Trigonal SnSiPAs from first principles

This crystal was modelled from PbSiPAs (R3m; itself made from InAs by substitution) by replacing Pb by Sn.

Method
VASP relaxed the cell in rev-vdW-DF2, with PBE PAW potentials (Si, P, As, Sn_d), a 500 eV cutoff, Gaussian smearing of 0.1 eV.

Computing times, on virtual CPUs of a shared server
Method | k-points | One run
rev-vdW-DF2 (VASP) | 12×12×12 | 3.2 min on 1 CPU
r2SCAN+rVV10 (VASP) | 12×12×12 | 3 min on 1 CPU
One run is the wall time to compute the 4-atom cell from scratch, at fixed geometry with those k-points, plus any analysis of its bands, orbitals and charges, which differs between methods.

A machine-learned potential finds that this structure, once disturbed, distorts and gains at least 83 meV per atom. The density of states is a broadened average over interpolated bands, and can be 20% or more from the value at the Fermi level itself. The orbitals' densities at the program's own Fermi level add up to more than the rev-vdW-DF2 density of states. Two such values in three are over 10% too low, and some by half. The formation energy's elemental references include orthorhombic P. The Fermi velocity is from interpolated bands, which at times puts it 10 to 20% too low.

Properties
Property | rev-vdW-DF2
Formation energy (eV/atom) | 0.069
Volume per atom (Å³) | 22.70
Density of states at E_F (states/eV per atom) | 0.30
Mean Fermi velocity (10⁵ m/s) | 10.2

It has no band gap in rev-vdW-DF2, and the states at the Fermi level are mainly As p and Sn p.

Stability
In rev-vdW-DF2 it is unstable against its elements.

Structure
The crystal is trigonal (R3m). Its primitive cell in extended XYZ format, in Å:
4
Lattice="1.6963 2.938 0 -1.6963 2.938 0 0 -1.9587 9.1109" pbc="T T T"
Si 0 1.959 7.887
P 0 3.917 8.991
As 0 1.959 5.529
Sn 0 0 2.648